Relaxed structures from a DFT study of Ti on W's site in WSe2 (P63/mmc)

They can include metastable forms and reference structures, such as a clean host or a free molecule. Learned potentials proposed many of the starting structures, and made any amorphous part.

A periodic cell (Se36TiW17), relaxed in HSE06:
54
Lattice="9.9001 0 0 4.95 8.5737 0 0 0 13.1509" pbc="T T T"
Se 1.662 0.944 1.646
Se 4.941 0.952 1.626
Se 3.309 3.82 1.632
Se 6.612 3.815 1.643
Se 9.897 3.829 1.641
Se 4.956 6.687 1.649
Se 8.271 6.678 1.621
Se 11.539 6.663 1.619
Se 8.243 0.949 1.66
W 3.309 1.92 3.284
W 6.551 1.895 3.285
Ti 9.91 1.915 3.285
W 4.955 4.767 3.284
W 8.26 4.797 3.284
W 11.557 4.765 3.285
W 6.646 7.605 3.284
W 9.905 7.62 3.284
W 13.151 7.587 3.284
Se 1.662 0.943 4.923
Se 8.243 0.949 4.908
Se 4.941 0.951 4.943
Se 3.309 3.82 4.937
Se 6.612 3.814 4.926
Se 9.897 3.828 4.928
Se 4.956 6.686 4.92
Se 8.271 6.678 4.947
Se 11.54 6.662 4.949
Se 3.299 1.904 8.209
Se 6.599 1.904 8.209
Se 9.899 1.904 8.208
Se 4.95 4.762 8.209
Se 8.25 4.762 8.209
Se 11.549 4.761 8.208
Se 6.599 7.62 8.209
Se 9.899 7.621 8.21
Se 13.2 7.621 8.209
W 1.654 0.957 9.86
W 4.954 0.958 9.86
W 8.254 0.957 9.86
W 3.304 3.814 9.86
W 6.605 3.814 9.859
W 9.904 3.814 9.859
W 4.954 6.673 9.86
W 8.254 6.672 9.86
W 11.555 6.672 9.859
Se 3.298 1.905 11.511
Se 6.6 1.905 11.511
Se 9.899 1.904 11.511
Se 4.949 4.763 11.51
Se 8.249 4.762 11.51
Se 11.548 4.762 11.51
Se 6.599 7.621 11.51
Se 9.899 7.621 11.509
Se 13.199 7.621 11.511

A periodic cell (Se36TiW17, charge +1, net moment 1 μB), relaxed in DD-RSH-CAM:
54
Lattice="9.9001 0 0 4.95 8.5737 0 0 0 13.1509" pbc="T T T"
Se 1.669 0.941 1.644
Se 4.96 0.942 1.599
Se 8.245 0.949 1.647
Se 3.289 3.805 1.646
Se 6.609 3.811 1.64
Se 9.9 3.838 1.645
Se 4.955 6.676 1.636
Se 8.269 6.681 1.598
Se 11.541 6.686 1.598
W 3.352 1.872 3.284
W 6.552 1.887 3.288
Ti 9.897 1.903 3.284
W 4.946 4.76 3.284
W 8.235 4.822 3.286
W 11.548 4.827 3.285
W 6.64 7.579 3.283
W 9.902 7.625 3.285
W 13.163 7.587 3.28
Se 1.67 0.943 4.923
Se 8.244 0.952 4.921
Se 3.287 3.808 4.923
Se 6.61 3.813 4.931
Se 9.899 3.839 4.925
Se 4.953 6.676 4.931
Se 4.957 0.94 4.971
Se 8.267 6.684 4.971
Se 11.544 6.688 4.97
Se 3.3 1.903 8.207
Se 6.599 1.903 8.207
Se 9.899 1.903 8.206
Se 4.949 4.761 8.207
Se 8.25 4.761 8.206
Se 11.548 4.76 8.206
Se 6.599 7.62 8.207
Se 9.899 7.62 8.209
Se 13.201 7.621 8.206
W 1.655 0.957 9.859
W 4.955 0.959 9.861
W 8.255 0.958 9.859
W 3.304 3.814 9.859
W 6.606 3.815 9.859
W 9.905 3.815 9.859
W 4.955 6.674 9.86
W 8.253 6.672 9.859
W 11.556 6.672 9.858
Se 3.296 1.905 11.514
Se 6.601 1.905 11.513
Se 9.898 1.905 11.513
Se 4.948 4.763 11.512
Se 8.248 4.763 11.512
Se 11.549 4.763 11.512
Se 6.599 7.622 11.513
Se 9.899 7.62 11.51
Se 13.198 7.621 11.512

A periodic cell (Se36TiW17, charge -1, net moment 1 μB), relaxed in DD-RSH-CAM:
54
Lattice="9.9001 0 0 4.95 8.5737 0 0 0 13.1509" pbc="T T T"
Se 1.664 0.947 1.649
Se 8.241 0.95 1.647
Se 4.952 0.954 1.624
Se 3.3 3.814 1.633
Se 6.609 3.817 1.637
Se 4.956 6.677 1.638
Se 8.262 6.678 1.622
Se 11.548 6.675 1.623
Se 9.9 3.829 1.651
W 3.32 1.903 3.284
W 6.571 1.902 3.285
Ti 9.892 1.897 3.284
W 4.947 4.761 3.284
W 8.243 4.795 3.285
W 11.555 4.784 3.285
W 6.623 7.598 3.284
W 9.899 7.62 3.284
W 13.18 7.598 3.284
Se 1.664 0.946 4.919
Se 8.242 0.949 4.921
Se 4.953 0.952 4.945
Se 3.3 3.814 4.936
Se 6.609 3.816 4.931
Se 9.901 3.828 4.918
Se 4.957 6.677 4.931
Se 8.262 6.678 4.946
Se 11.549 6.675 4.946
Se 3.299 1.904 8.203
Se 6.6 1.904 8.203
Se 9.899 1.905 8.202
Se 4.949 4.762 8.204
Se 8.25 4.762 8.203
Se 11.548 4.762 8.203
Se 6.599 7.621 8.204
Se 9.9 7.621 8.205
Se 13.199 7.621 8.203
W 1.654 0.957 9.86
W 4.954 0.958 9.86
W 8.255 0.957 9.86
W 3.303 3.814 9.86
W 6.605 3.814 9.86
W 9.904 3.814 9.86
W 4.954 6.673 9.859
W 8.254 6.673 9.86
W 11.556 6.672 9.859
Se 3.298 1.904 11.517
Se 6.6 1.904 11.516
Se 9.899 1.904 11.517
Se 4.949 4.762 11.515
Se 8.25 4.762 11.515
Se 11.549 4.762 11.516
Se 6.599 7.621 11.516
Se 9.9 7.621 11.515
Se 13.199 7.621 11.516

A periodic cell (Se36TiW17, charge -2), relaxed in DD-RSH-CAM:
54
Lattice="9.9001 0 0 4.95 8.5737 0 0 0 13.1509" pbc="T T T"
Se 4.954 0.95 1.606
Se 1.655 0.951 1.629
Se 8.246 0.951 1.631
Se 3.294 3.807 1.633
Se 6.605 3.812 1.631
Se 9.901 3.817 1.629
Se 4.954 6.672 1.632
Se 8.256 6.673 1.625
Se 11.548 6.675 1.61
W 3.321 1.886 3.273
W 6.57 1.895 3.273
Ti 9.894 1.897 3.275
W 4.947 4.759 3.273
W 8.249 4.776 3.273
W 11.544 4.786 3.273
W 6.612 7.61 3.274
W 9.902 7.622 3.273
W 13.179 7.598 3.273
Se 1.656 0.95 4.918
Se 4.954 0.948 4.939
Se 8.245 0.949 4.917
Se 3.294 3.807 4.913
Se 6.605 3.812 4.915
Se 9.902 3.815 4.918
Se 4.953 6.671 4.915
Se 8.257 6.672 4.921
Se 11.548 6.674 4.936
Se 3.299 1.904 8.193
Se 6.601 1.904 8.193
Se 9.899 1.905 8.191
Se 4.949 4.762 8.193
Se 8.25 4.762 8.193
Se 11.549 4.762 8.193
Se 6.599 7.62 8.193
Se 9.9 7.621 8.195
Se 13.2 7.621 8.192
W 1.654 0.956 9.848
W 4.954 0.958 9.849
W 8.255 0.956 9.848
W 3.304 3.813 9.848
W 6.604 3.813 9.848
W 9.904 3.813 9.849
W 4.954 6.671 9.848
W 8.253 6.671 9.848
W 11.556 6.671 9.848
Se 3.298 1.903 11.504
Se 6.602 1.903 11.505
Se 9.9 1.903 11.505
Se 4.95 4.761 11.504
Se 8.25 4.761 11.504
Se 11.549 4.761 11.504
Se 6.599 7.621 11.504
Se 9.9 7.619 11.502
Se 13.2 7.621 11.504

A periodic cell (Se36TiW17, charge +2), relaxed in DD-RSH-CAM:
54
Lattice="9.9001 0 0 4.95 8.5737 0 0 0 13.1509" pbc="T T T"
Se 1.672 0.935 1.648
Se 4.949 0.96 1.631
Se 3.329 3.823 1.628
Se 6.627 3.817 1.636
Se 9.899 3.839 1.645
Se 4.972 6.696 1.637
Se 8.292 6.683 1.597
Se 11.547 6.657 1.623
Se 8.25 0.947 1.669
W 3.31 1.931 3.287
W 6.559 1.907 3.293
Ti 9.93 1.926 3.288
W 4.973 4.777 3.287
W 8.25 4.83 3.289
W 11.572 4.759 3.286
W 6.672 7.581 3.281
W 9.907 7.621 3.287
W 13.169 7.58 3.279
Se 1.672 0.937 4.923
Se 4.942 0.959 4.944
Se 8.245 0.953 4.904
Se 3.323 3.832 4.944
Se 6.629 3.822 4.94
Se 9.898 3.841 4.93
Se 4.968 6.697 4.931
Se 11.552 6.664 4.947
Se 8.287 6.691 4.976
Se 3.313 1.909 8.213
Se 6.611 1.907 8.213
Se 9.912 1.908 8.213
Se 4.963 4.766 8.216
Se 8.264 4.768 8.212
Se 11.56 4.764 8.21
Se 6.612 7.625 8.213
Se 9.912 7.627 8.216
Se 13.213 7.628 8.211
W 1.668 0.963 9.864
W 4.966 0.969 9.866
W 8.268 0.965 9.863
W 3.317 3.822 9.863
W 6.62 3.82 9.863
W 9.917 3.824 9.863
W 4.967 6.685 9.864
W 8.267 6.68 9.863
W 11.569 6.677 9.861
Se 3.306 1.913 11.517
Se 6.614 1.913 11.516
Se 9.909 1.913 11.513
Se 4.96 4.772 11.51
Se 8.26 4.771 11.514
Se 11.561 4.772 11.513
Se 6.612 7.63 11.514
Se 9.911 7.628 11.51
Se 13.207 7.63 11.514

A periodic cell (Se36TiW17), relaxed in DD-RSH-CAM:
54
Lattice="9.9001 0 0 4.95 8.5737 0 0 0 13.1509" pbc="T T T"
Se 1.66 0.945 1.642
Se 4.943 0.953 1.623
Se 3.309 3.82 1.628
Se 6.61 3.816 1.637
Se 9.898 3.827 1.637
Se 4.956 6.686 1.643
Se 8.271 6.676 1.619
Se 11.541 6.664 1.617
Se 8.245 0.95 1.655
W 3.309 1.919 3.284
W 6.555 1.899 3.285
Ti 9.907 1.914 3.285
W 4.954 4.767 3.284
W 8.258 4.792 3.284
W 11.555 4.766 3.284
W 6.644 7.605 3.284
W 9.905 7.62 3.284
W 13.155 7.588 3.284
Se 1.66 0.944 4.926
Se 4.943 0.952 4.946
Se 8.245 0.95 4.913
Se 3.309 3.82 4.941
Se 6.611 3.815 4.932
Se 9.898 3.826 4.932
Se 4.957 6.686 4.925
Se 8.27 6.676 4.95
Se 11.542 6.664 4.951
Se 3.299 1.903 8.205
Se 6.599 1.903 8.204
Se 9.899 1.903 8.204
Se 4.949 4.762 8.205
Se 8.25 4.761 8.205
Se 11.548 4.761 8.204
Se 6.599 7.62 8.205
Se 9.899 7.62 8.206
Se 13.199 7.621 8.204
W 1.654 0.957 9.86
W 4.954 0.958 9.86
W 8.254 0.957 9.86
W 3.304 3.814 9.86
W 6.605 3.814 9.859
W 9.904 3.814 9.859
W 4.954 6.673 9.86
W 8.254 6.672 9.86
W 11.555 6.672 9.859
Se 3.297 1.905 11.515
Se 6.6 1.905 11.515
Se 9.898 1.904 11.515
Se 4.949 4.763 11.514
Se 8.249 4.762 11.514
Se 11.548 4.762 11.514
Se 6.599 7.621 11.514
Se 9.899 7.62 11.513
Se 13.198 7.621 11.515
